WCo5Si4 (P4/mmm)

WCo5Si4 was modelled from MoRu5Si4 (P4/mmm) by replacing Ru by Co, then replacing Mo by W.

We optimised the atoms and lattice with plane-wave PBEsol in VASP, keeping the symmetry. We then ran the hybrid HSE06 (our DFT code) on the result.

Computing times, on virtual CPUs of a shared AMD EPYC server
Method | k-points | One run
PBEsol (VASP) | 11×11×2 | not given
mBEEF (VASP) | 11×11×2 | not given
r2SCAN (our DFT code) | 11×11×2 | 39 s on 1 CPU
HSE06 (our DFT code) | 10×10×2 | 35 s on 8 CPUs
PBEsol+DMFT (w2dynamics) | 14×14×2 | not given
One run is the wall time to compute the 10-atom cell from scratch, at fixed geometry with those k-points, plus any analysis of its bands, orbitals and charges, which differs between methods. DMFT's k-points and times are for primitive cells, which can have fewer atoms, and one run covers its bands and all the iterations of its loop.

The anisotropy is the energy with the spins across an axis, as a mean over such directions, less that with them along it. Here that axis is the crystal's main axis of symmetry. It is the spin-orbit part alone, with no dipolar or shape energy, for a perfectly ordered crystal at 0 K, from the magnetic force theorem on a finer k-mesh than the one listed (in the first method, 24×24×4). In tests on 17 metals, PBEsol gave the measured sign for 16, but came within a factor of two for only 10. HSE06 tends to make a metal's bands too wide and its moments too large, so a GGA is often nearer to measurement. The spins were started parallel, and another order may lie lower.

data_WCo5Si4
_symmetry_space_group_name_H-M 'P4/mmm'
_symmetry_Int_Tables_number 123
_cell_length_a 2.685
_cell_length_b 2.685
_cell_length_c 15.03
_cell_angle_alpha 90
_cell_angle_beta 90
_cell_angle_gamma 90
loop_
_atom_site_label
_atom_site_fract_x
_atom_site_fract_y
_atom_site_fract_z
Si1 0 0 0.2115
Si2 0 0 0.4034
W1 0 0 0
Co1 0.5 0.5 0.5
Co2 0.5 0.5 0.1239
Co3 0.5 0.5 0.307

Property | PBEsol | HSE06
Formation energy (eV/atom) | −0.471 | n/a
Spin moment per atom (μB) | 0.22 | 0.50
Volume per atom (Å³) | 10.83 | n/a
Magnetocrystalline anisotropy (positive for an easy axis), in meV/atom | −0.059 | n/a

It has no band gap in PBEsol, and the states at the Fermi level are mainly Co d. It has none in HSE06 either. With levels on about a quarter more k-points along each axis than its usual fine mesh, PBEsol gives a magnetocrystalline anisotropy (positive for an easy axis) of −0.041 meV/atom. Dynamical mean-field theory (PBEsol+DMFT in w2dynamics; U = 7.3 eV and J = 0.88 eV on Co d) describes the paramagnet at 600 K. Such results depend on U and J. The paramagnet is a Fermi liquid. It has a mass enhancement of 1.4 and no large unscreened d moment.

At 0 K, PBEsol in our DFT code finds no imaginary vibration at the zone centre.